Relaxed structures: CaCO3

Films of CaCO3 with (001) faces were cut to different thicknesses. Each has the bulk's composition, and bare surfaces. The in-plane lattice was held at the bulk's, and all atoms relaxed.

CaCO3 (P-1), relaxed in HSE06:
{"group": "P-1", "cell": {"a": 3.854, "b": 5.045, "c": 6.606, "alpha": 85.67, "beta": 73.57, "gamma": 89.24}, "sites": [["C", "2i", 0.2523, 0.1974, 0.2484], ["Ca", "2i", 0.1699, 0.3181, 0.7415], ["O", "2i", 0.0981, 0.2751, 0.1072], ["O", "2i", 0.3163, 0.9523, 0.2817], ["O", "2i", 0.3251, 0.3736, 0.3621]]}

CaCO3 (P-1), relaxed in r2SCAN+rVV10:
{"group": "P-1", "cell": {"a": 3.828, "b": 4.985, "c": 6.431, "alpha": 96.66, "beta": 105.71, "gamma": 90.12}, "sites": [["C", "2i", 0.4891, 0.1981, 0.747], ["Ca", "2i", 0.1091, 0.3115, 0.255], ["O", "2i", 0.2047, 0.7383, 0.1118], ["O", "2i", 0.3185, 0.3874, 0.6437], ["O", "2i", 0.3693, 0.9536, 0.7045]]}

The (001) surface of CaCO3 (P-1), 6.2 Å film, relaxed in HSE06:
10
Lattice="3.8561 -0.004 0 -0.0632 5.0416 0 0 0 17.4997" pbc="T T F"
O 3.702 3.276 6.687
O 3.713 0.485 6.751
C 3.252 4.379 7.142
Ca 1.737 1.887 7.238
O 2.293 4.329 8.009
O 1.391 1.866 9.49
Ca 1.948 4.307 10.262
C 0.433 1.815 10.358
O 0.034 0.668 10.749
O -0.018 2.918 10.812

The (001) surface of CaCO3 (P-1), 6.2 Å film, relaxed in PBEsol:
10
Lattice="3.8124 0 0 -0.0575 5.018 0 0 0 17.4997" pbc="T T F"
O 3.707 3.239 6.708
O 3.72 0.489 6.751
C 3.254 4.357 7.15
Ca 1.764 1.868 7.262
O 2.276 4.319 8.014
O 1.373 1.851 9.486
Ca 1.885 4.302 10.237
C 0.395 1.813 10.35
O 3.799 0.662 10.749
O 3.755 2.93 10.792

The (001) surface of CaCO3 (P-1), 6.2 Å film, relaxed in r2SCAN:
10
Lattice="3.8354 0.0091 0 -0.0459 5.0172 0 0 0 17.4997" pbc="T T F"
O 3.762 0.476 6.735
O 3.744 3.233 6.72
C 3.3 4.355 7.148
Ca 1.793 1.85 7.254
O 2.326 4.337 8.012
O 1.359 1.84 9.488
Ca 1.893 4.327 10.245
C 0.386 1.822 10.352
O 3.805 0.693 10.765
O 3.777 2.953 10.78

The (001) surface of CaCO3 (P-1), 6.2 Å film, relaxed in r2SCAN+rVV10 (doubtful):
10
Lattice="3.8286 0.0172 0 -0.0352 4.9851 0 0 0 17.4997" pbc="T T F"
O 3.783 0.476 6.736
O 3.766 3.203 6.736
C 3.325 4.329 7.154
Ca 1.818 1.83 7.264
O 2.345 4.321 8.013
O 1.347 1.825 9.487
Ca 1.874 4.315 10.236
C 0.367 1.817 10.346
O 3.773 0.702 10.763
O 3.755 2.959 10.764

The (001) surface of CaCO3 (P-1), 12.5 Å film, relaxed in HSE06:
20
Lattice="3.8561 -0.004 0 -0.0632 5.0416 0 0 0 23.7378" pbc="T T F"
O 3.639 0.36 6.579
O 3.525 3.164 6.814
C 3.134 4.338 7.134
Ca 1.617 1.716 7.182
O 2.204 4.472 8.02
O 1.261 2.014 9.432
C 0.379 1.718 10.311
Ca 1.936 4.168 10.323
O 0.06 0.506 10.52
O 3.735 2.677 11
O 1.823 4.094 12.738
O 1.705 1.227 13.218
C 1.387 0.015 13.427
Ca 3.622 2.603 13.414
O 0.441 4.761 14.306
O 3.354 2.299 15.718
Ca 0.148 0.018 16.555
C 2.425 2.433 16.604
O 2.034 3.607 16.923
O 1.983 1.369 17.159

The (001) surface of CaCO3 (P-1), 12.5 Å film, relaxed in PBEsol:
20
Lattice="3.8124 0 0 -0.0575 5.018 0 0 0 23.7378" pbc="T T F"
O 3.714 3.218 6.705
O 3.714 0.466 6.79
C 3.259 4.324 7.182
Ca 1.766 1.848 7.251
O 2.301 4.261 8.061
O 1.313 1.939 9.473
C 0.396 1.684 10.346
Ca 1.913 4.133 10.337
O 0.046 0.477 10.58
O 3.714 2.685 11.002
O 1.788 4.06 12.735
O 1.701 1.25 13.158
C 1.351 0.043 13.392
Ca 3.59 2.612 13.401
O 0.377 4.806 14.265
O 3.201 2.484 15.677
Ca 3.737 4.897 16.487
C 2.243 2.421 16.556
O 1.845 1.261 16.948
O 1.789 3.526 17.033

The (001) surface of CaCO3 (P-1), 12.5 Å film, relaxed in r2SCAN:
20
Lattice="3.8354 0.0091 0 -0.0459 5.0172 0 0 0 23.7378" pbc="T T F"
O 3.758 0.385 6.727
O 3.724 3.144 6.764
Ca 1.784 1.745 7.247
C 3.29 4.278 7.177
O 2.33 4.291 8.051
O 1.321 1.903 9.481
C 0.398 1.673 10.35
Ca 1.925 4.132 10.336
O 0.032 0.478 10.595
O 3.749 2.693 10.99
O 1.803 4.064 12.748
O 1.729 1.253 13.143
C 1.364 0.058 13.388
Ca 3.626 2.625 13.402
O 0.395 4.845 14.257
O 3.221 2.467 15.687
Ca 3.768 5.012 16.491
C 2.261 2.48 16.561
O 1.839 1.355 17.011
O 1.828 3.613 16.974

The (001) surface of CaCO3 (P-1), 12.5 Å film, relaxed in r2SCAN+rVV10:
20
Lattice="3.8286 0.0172 0 -0.0352 4.9851 0 0 0 23.7378" pbc="T T F"
O -0.003 0.35 6.793
O 3.806 3.096 6.79
C 3.368 4.221 7.218
Ca 1.862 1.717 7.297
O 2.4 4.213 8.085
O 1.35 1.843 9.517
Ca 1.927 4.106 10.349
C 0.409 1.646 10.375
O 0.023 0.462 10.638
O 3.759 2.694 10.986
O 1.797 4.032 12.752
O 1.74 1.261 13.099
C 1.353 0.078 13.363
Ca 3.629 2.62 13.389
O 0.377 4.866 14.221
O 3.156 2.513 15.653
Ca 3.729 0.024 16.441
C 2.188 2.505 16.52
O 1.765 1.373 16.945
O 1.75 3.63 16.948

The (001) surface of CaCO3 (P-1), 18.7 Å film, relaxed in HSE06:
30
Lattice="3.8561 -0.004 0 -0.0632 5.0416 0 0 0 29.9759" pbc="T T F"
O 3.607 3.38 6.579
O 3.584 0.582 6.733
Ca 1.623 1.997 7.143
C 3.148 4.455 7.095
O 2.217 4.348 7.981
O 1.207 2.055 9.396
C 0.321 1.764 10.272
Ca 1.881 4.226 10.289
O 0.002 0.554 10.487
O 3.675 2.726 10.956
O 1.781 4.137 12.698
O 1.634 1.26 13.204
C 1.341 0.04 13.415
Ca 3.554 2.633 13.359
O 0.424 4.76 14.308
O 3.152 2.591 15.668
C 2.299 2.269 16.561
Ca 0.022 4.718 16.617
O 2.005 1.049 16.771
O 1.795 3.214 17.278
O 3.757 4.621 19.02
O 3.638 1.755 19.489
C 3.318 0.545 19.704
Ca 1.695 3.125 19.687
O 2.432 0.254 20.58
O 1.359 3.003 21.995
Ca 2.017 0.313 22.833
C 0.428 2.896 22.881
O 0.055 1.727 23.243
O -0.031 3.971 23.397

The (001) surface of CaCO3 (P-1), 18.7 Å film, relaxed in PBEsol:
30
Lattice="3.8124 0 0 -0.0575 5.018 0 0 0 29.9759" pbc="T T F"
O 3.723 3.236 6.696
O 3.718 0.483 6.798
Ca 1.772 1.868 7.248
C 3.266 4.337 7.182
O 2.31 4.264 8.062
O 1.317 1.948 9.47
C 0.399 1.691 10.341
Ca 1.915 4.144 10.339
O 0.049 0.485 10.577
O 3.716 2.692 10.999
O 1.802 4.057 12.733
O 1.691 1.236 13.195
C 1.364 0.019 13.426
Ca 3.586 2.603 13.385
O 0.42 4.751 14.316
O 3.123 2.57 15.66
C 2.237 2.283 16.55
Ca -0.043 4.718 16.591
O 1.91 1.067 16.781
O 1.741 3.263 17.243
O 3.64 4.629 18.977
O 3.551 1.817 19.399
C 3.201 0.611 19.635
Ca 1.628 3.177 19.637
O 2.284 0.355 20.506
O 1.233 3.056 21.914
Ca 1.829 0.435 22.728
C 0.277 2.984 22.794
O 3.695 1.82 23.178
O 3.633 4.084 23.28

The (001) surface of CaCO3 (P-1), 18.7 Å film, relaxed in r2SCAN:
30
Lattice="3.8354 0.0091 0 -0.0459 5.0172 0 0 0 29.9759" pbc="T T F"
O 3.769 3.127 6.744
O 3.787 0.368 6.765
C 3.328 4.247 7.186
Ca 1.82 1.738 7.255
O 2.368 4.227 8.06
O 1.342 1.863 9.487
Ca 1.944 4.099 10.344
C 0.418 1.635 10.354
O 0.051 0.441 10.603
O 3.767 2.656 10.992
O 1.829 4.019 12.752
O 1.737 1.199 13.178
Ca 3.639 2.573 13.393
C 1.343 5.013 13.421
O 0.445 4.758 14.304
O 3.136 2.57 15.672
C 2.238 2.315 16.555
Ca 3.778 4.764 16.583
O 1.89 1.112 16.797
O 1.752 3.309 17.224
O 3.65 4.681 18.984
O 3.576 1.87 19.373
C 3.21 0.676 19.622
Ca 1.638 3.229 19.631
O 2.285 0.448 20.489
O 1.213 3.101 21.915
Ca 1.807 0.573 22.721
C 0.254 3.081 22.79
O 3.676 1.951 23.211
O 3.648 4.21 23.232

The (001) surface of CaCO3 (P-1), 18.7 Å film, relaxed in r2SCAN+rVV10:
30
Lattice="3.8286 0.0172 0 -0.0352 4.9851 0 0 0 29.9759" pbc="T T F"
O 0.055 0.254 6.833
O 0.033 2.982 6.84
Ca 1.918 1.619 7.342
C 3.424 4.126 7.263
O 2.456 4.125 8.13
O 1.413 1.746 9.563
C 0.469 1.554 10.419
Ca 1.985 4.017 10.395
O 0.08 0.373 10.686
O -0.009 2.588 11.027
O 1.865 3.941 12.793
O 1.795 1.163 13.172
Ca 3.687 2.525 13.421
C 1.386 4.958 13.431
O 0.464 4.74 14.3
O 3.127 2.549 15.676
C 2.205 2.331 16.545
Ca 3.732 4.781 16.555
O 1.831 1.141 16.804
O 1.726 3.348 17.183
O 3.6 4.701 18.949
O 3.546 1.931 19.29
C 3.157 0.75 19.557
Ca 1.606 3.272 19.581
O 2.213 0.558 20.413
O 1.135 3.164 21.846
Ca 1.708 0.685 22.634
C 0.166 3.162 22.713
O 3.571 2.05 23.143
O 3.558 4.307 23.136
